Relaxed structures: NiAs

Biaxial strain was applied to NiAs in the (0001) plane. Positive strain is tensile. The atoms and the rest of the lattice relaxed, so that the only stress is the imposed one.

NiAs (P63/mmc), -3% biaxial strain in the (0001) plane, relaxed in PBEsol (VASP):
{"group": "P6_3/mmc", "cell": {"a": 3.493, "c": 5.112}, "sites": [["As", "2c", "1/3", "2/3", 0.25], ["Ni", "2a", 0, 0, 0]]}

NiAs (P63/mmc), -3% biaxial strain in the (0001) plane, other dimensions held, relaxed in PBEsol (VASP):
{"group": "P6_3/mmc", "cell": {"a": 3.493, "c": 4.951}, "sites": [["As", "2c", "1/3", "2/3", 0.25], ["Ni", "2a", 0, 0, 0]]}
